Trigonal Ta2W3Mo4 from first principles

The starting structure is a calculated one from the Alexandria database (agm005638520).

r2SCAN: meta-GGA DFT (our DFT code), gave the structure
PBEsol: plane-wave DFT (our DFT code), relaxed for itself
PET-OMat-S: machine-learned potential, relaxed for itself

Computing times, on virtual CPUs of a shared AMD EPYC server
Method | k-points | One run
r2SCAN (our DFT code) | 9×9×4 | 52 s on 1 CPU
r2SCAN (VASP) | 9×9×4 | not given
PBEsol (our DFT code) | 9×9×4 | 33 s on 1 CPU
r2SCAN+SOC (our DFT code) | 9×9×4 | 66 s on 2 CPUs
HSE06 (our DFT code) | 9×9×4 | 61 s on 8 CPUs
PET-OMat-S | n/a | under 1 s on 1 CPU
One run is the wall time to compute the 9-atom cell from scratch, at fixed geometry with those k-points, plus any analysis of its bands, orbitals and charges, which differs between methods.

The density of states is a broadened average over interpolated bands, and can be 20% or more from the value at the Fermi level itself.

Property | Method and value
Formation energy (eV/atom) | r2SCAN gives −0.131, PBEsol gives −0.128, PET-OMat-S gives −0.125
Volume per atom (Å³) | r2SCAN gives 16.14, PBEsol gives 15.87, PET-OMat-S gives 16.35
Bulk modulus (GPa) | PBEsol gives 282, PET-OMat-S gives 256
Density of states at E_F (states/eV per atom) | r2SCAN gives 0.34, PBEsol gives 0.37

It has no band gap in r2SCAN, and the states at the Fermi level are mainly Mo d and W d. It has none in HSE06 either. With 12×12×6 k-points in place of 9×9×4, r2SCAN gives a density of states at E_F of 0.38 states/eV per atom.

At 0 K, PBEsol finds no imaginary vibration at the zone centre.

The crystal is trigonal (P-3m1). Its primitive cell in JSON:
{"lattice_angstrom": [[2.2447, -3.8879, 0.0], [2.2447, 3.8879, 0.0], [0.0, 0.0, 8.3233]], "species": ["Mo", "Mo", "Mo", "Mo", "Ta", "Ta", "W", "W", "W"], "fractional": [[0.0, 0.0, 0.3376], [0.0, 0.0, 0.6624], [0.6667, 0.3333, 0.888], [0.3333, 0.6667, 0.112], [0.6667, 0.3333, 0.2212], [0.3333, 0.6667, 0.7788], [0.0, 0.0, 0.0], [0.6667, 0.3333, 0.5604], [0.3333, 0.6667, 0.4396]]}